Computed properties of Nb2Mo2SeS5 (Pm)

This crystal was modelled from NbMoSe3 (P21/m) by replacing 83.3% of the Se by S in an ordered pattern.

Method
r2SCAN: meta-GGA DFT (VASP), gave the structure
PBE: plane-wave DFT (GPAW), relaxed for itself
PET-OMat-S: machine-learned potential, relaxed for itself

Computing times, on virtual CPUs of a shared server
Method | k-points | One run
r2SCAN (VASP) | 5×10×4 | not given
r2SCAN (GPAW) | 5×10×4 | 6.1 min on 8 CPUs
PBE (GPAW) | 5×10×4 | 2.7 min on 6 CPUs
LAK (VASP) | 5×10×4 | not given
PET-OMat-S | n/a | under 1 s on 1 CPU
One run is the wall time to compute the 10-atom cell from scratch, at fixed geometry with those k-points, plus any analysis of its bands, orbitals and charges, which differs between methods.

The density of states is a broadened average over interpolated bands, and can be 20% or more from the value at the Fermi level itself. The formation energy's elemental references include the S8 molecule.

Structure
The crystal is monoclinic (Pm). Its primitive cell in POSCAR format:
Nb2Mo2SeS5
1.0
6.2946 0 0.0325
0 3.3024 0
-2.2455 0 8.5036
S Se Nb Mo
5 1 2 2
Direct
0.9685 0.75 0.1623
0.0355 0.25 0.837
0.5072 0.75 0.8009
0.4938 0.25 0.1988
0.2661 0.25 0.4853
0.719 0.75 0.518
0.3126 0.75 0.006
0.6891 0.25 0.9934
0.118 0.75 0.6238
0.8901 0.25 0.3746

Properties
Formation energy (eV/atom): r2SCAN gives −1.011, PBE gives −0.890, PET-OMat-S gives −0.849
Volume per atom (Å³): r2SCAN gives 17.70, PBE gives 17.66, PET-OMat-S gives 17.82
Bulk modulus (GPa): PET-OMat-S gives 80
Density of states within 0.4 eV of E_F (states/eV per atom): r2SCAN gives 0.36, PBE gives 0.42

It has no band gap in r2SCAN, and the states at the Fermi level are mainly Nb d and Mo d.

Stability
At 0 K, PET-OMat-S finds it unstable, with imaginary vibration in a supercell of 80 atoms (down to 49i cm⁻¹). Its r2SCAN energy of mixing from NbMoSe3 and NbMoS3 in the P21/m structure is +7 meV/atom.